Computed properties of Sc2Fe2Ir2SnAl (P-4m2)

Sc2Fe2Ir2SnAl was built from Ti2Fe2Ir2InAl (P-4m2) by replacing In by Sn, then replacing Ti by Sc.

We optimised the atoms and lattice with plane-wave PBEsol in our DFT code, keeping the symmetry. We then ran SCAN+rVV10 (VASP) on the result. For comparison we relaxed it with the machine-learned potential PET-OMat-S and r2SCAN (our DFT code).

Computing times, on virtual CPUs of a shared AMD EPYC server
Method | k-points | One run
PBEsol (our DFT code) | 9×9×6 | 1.9 min on 1 CPU
SCAN+rVV10 (VASP) | 9×9×6 | not given
r2SCAN (our DFT code) | 9×9×6 | 87 s on 1 CPU
PET-OMat-S | n/a | under 1 s on 1 CPU
PBEsol+DMFT (w2dynamics) | 10×10×6 | not given
One run is the wall time to compute the 8-atom cell from scratch, at fixed geometry with those k-points, plus any analysis of its bands, orbitals and charges, which differs between methods. DMFT's k-points and times are for primitive cells, which can have fewer atoms, and one run covers its bands and all the iterations of its loop.

SCAN+rVV10 is the meta-GGA SCAN with nonlocal correlation for dispersion forces. The density of states is a broadened average over interpolated bands, and can be 20% or more from the value at the Fermi level itself. The spins were started parallel, and another order may lie lower.

The crystal is tetragonal (P-4m2). Its primitive cell in POSCAR format:
Sc2Fe2Ir2SnAl
1.0
3.0822 0 3.0822
3.0822 0 -3.0822
0 6.1778 0
Al Sc Fe Sn Ir
1 2 2 1 2
Direct
0 0 0.5
0 0 0
0.5 0.5 0.5
0 0.5 0.2586
0.5 0 0.7414
0.5 0.5 0
0 0.5 0.7387
0.5 0 0.2613

Formation energy (eV/atom): PBEsol gives −0.542, PET-OMat-S gives −0.512
Spin moment per atom (μB): PBEsol gives 0.08, SCAN+rVV10 gives 0.45, r2SCAN gives 0.49
Volume per atom (Å³): PBEsol gives 14.67, PET-OMat-S gives 15.23
Bulk modulus (GPa): PBEsol gives 185, PET-OMat-S gives 141
Density of states at E_F (states/eV per atom): PBEsol gives 0.93, SCAN+rVV10 gives 0.39, r2SCAN gives 0.52
Shear modulus (GPa): PBEsol gives 92, PET-OMat-S gives 77
Debye temperature from elasticity (K): PBEsol gives 403, PET-OMat-S gives 370
Highest phonon at Γ (cm⁻¹): PBEsol gives 311, PET-OMat-S gives 297

It has no band gap in PBEsol, and the states at the Fermi level are mainly Fe d. Dynamical mean-field theory (PBEsol+DMFT in w2dynamics; U = 6.6 eV and J = 0.82 eV on Fe d) describes the paramagnet at 600 K. Such results depend on U and J. The paramagnet is a Fermi liquid. It has a mass enhancement of 1.6 and unscreened d moments of up to 0.7 μB.

At 0 K, PBEsol finds no imaginary vibration at the zone centre.